Relaxed structures: PdP2

The amount of Si in PdP2 was varied, by putting it in place of one P atom in cells of 36, 24 and 12 atoms. In each cell the atoms and the lattice relaxed.

PdP2 (C2/c), relaxed in PBEsol (Quantum ESPRESSO):
{"group": "C2/c", "cell": {"a": 6.78, "b": 5.85, "c": 5.86, "beta": 122.04}, "sites": [["P", "8f", 0.1897, 0.1226, 0.3351], ["Pd", "4c", 0.25, 0.25, 0]]}

PdP2 (C2/c), relaxed in TPSS (VASP):
{"group": "C2/c", "cell": {"a": 6.835, "b": 5.906, "c": 5.915, "beta": 122.34}, "sites": [["P", "8f", 0.189, 0.1233, 0.3355], ["Pd", "4c", 0.25, 0.25, 0]]}

Si substituting for P in PdP2 (C2/c), 4.17% Si, relaxed in PBEsol (Quantum ESPRESSO):
36
Lattice="6.4875 2.939 -5.0389 6.7717 -5.8746 -0.0868 -7.0505 -2.9289 -4.8483" pbc="T T T"
P 4.389 -5.14 -9.156
P 1.006 -2.189 -9.098
Si 6.506 -5.168 -8.329
P 3.056 -2.202 -8.28
Pd 9.715 -4.399 -7.555
Pd 2.958 -4.389 -7.47
Pd 6.349 -1.457 -7.486
Pd -0.413 -1.493 -7.401
P 2.893 -6.568 -6.663
P 6.245 -3.652 -6.662
P -0.533 -3.684 -6.582
P 2.846 -0.715 -6.645
P 8.294 -3.645 -5.853
P 1.517 -3.669 -5.766
P -1.834 -0.692 -5.751
P 4.9 -0.72 -5.824
Pd 1.451 -7.329 -4.987
Pd 4.792 -4.389 -4.985
Pd 1.405 -1.467 -4.964
Pd 8.189 -1.456 -5.044
Pd 4.794 1.469 -5.026
Pd -1.974 -4.413 -4.908
P 8.088 -5.148 -4.233
P 4.69 -2.206 -4.188
P 1.284 -5.17 -4.137
P -2.092 -2.201 -4.121
P 6.745 -2.224 -3.369
P 3.335 -5.148 -3.325
P -0.044 -2.216 -3.29
P 3.373 0.731 -3.339
Pd 6.629 -4.41 -2.565
Pd 3.241 -1.458 -2.52
P 3.118 -3.645 -1.706
P -0.251 -0.719 -1.661
P 5.168 -3.67 -0.887
P 1.798 -0.711 -0.837

Si substituting for P in PdP2 (C2/c), 6.25% Si, relaxed in PBEsol (Quantum ESPRESSO):
24
Lattice="6.7729 -0.0062 -0.1009 -3.1161 5.8691 4.979 -3.1059 -5.8845 5.0032" pbc="T T T"
P 4.942 0.736 0.727
Si 0.283 0.712 1.65
Pd 3.486 1.463 2.406
Pd 0.136 -1.497 2.469
P 3.418 -0.724 3.242
P 0.036 -3.688 3.259
P 0.04 2.216 3.317
P 2.062 -3.68 4.096
P -1.291 -0.725 4.143
P 2.087 2.216 4.122
Pd 1.96 -1.482 4.913
Pd 1.974 4.405 4.924
Pd -1.382 -4.421 4.956
Pd -1.42 1.465 4.977
P 1.86 0.708 5.733
P -1.547 -2.238 5.771
P -1.539 3.661 5.774
P 0.505 -2.231 6.592
P -2.861 0.696 6.633
P 0.516 3.652 6.595
Pd 0.42 1.454 7.417
Pd -2.967 -1.478 7.475
P 0.306 -0.74 8.234
P -4.413 -0.738 9.152

Si substituting for P in PdP2 (C2/c), 12.5% Si, relaxed in PBEsol (Quantum ESPRESSO):
12
Lattice="-0.0062 5.873 -0.0233 -3.1461 -0.0167 5.0071 3.6501 -0.0245 4.8722" pbc="T T T"
Si 0.279 0.708 1.624
Pd 0.125 4.378 2.463
P 0.029 2.18 3.283
P 2.058 2.188 4.092
P -1.325 5.137 4.136
Pd 1.946 4.385 4.898
Pd -1.417 1.455 4.961
P 1.805 0.714 5.715
P -1.589 3.647 5.769
P 0.469 3.639 6.574
Pd 0.348 1.44 7.402
P 0.259 5.121 8.22

Si substituting for P in PdP2 (C2/c), 12.5% Si, relaxed in TPSS (VASP):
12
Lattice="-0.0085 5.9287 -0.0224 -3.1837 -0.0147 5.0452 3.6669 -0.0254 4.8924" pbc="T T T"
Si 0.27 0.719 1.634
Pd 0.121 4.426 2.476
P 0.027 2.196 3.299
P 2.057 2.205 4.113
P -1.354 5.182 4.167
Pd 1.947 4.428 4.923
Pd -1.445 1.465 5.001
P 1.812 0.725 5.741
P -1.611 3.686 5.807
P 0.447 3.679 6.616
Pd 0.332 1.454 7.446
P 0.246 5.166 8.267
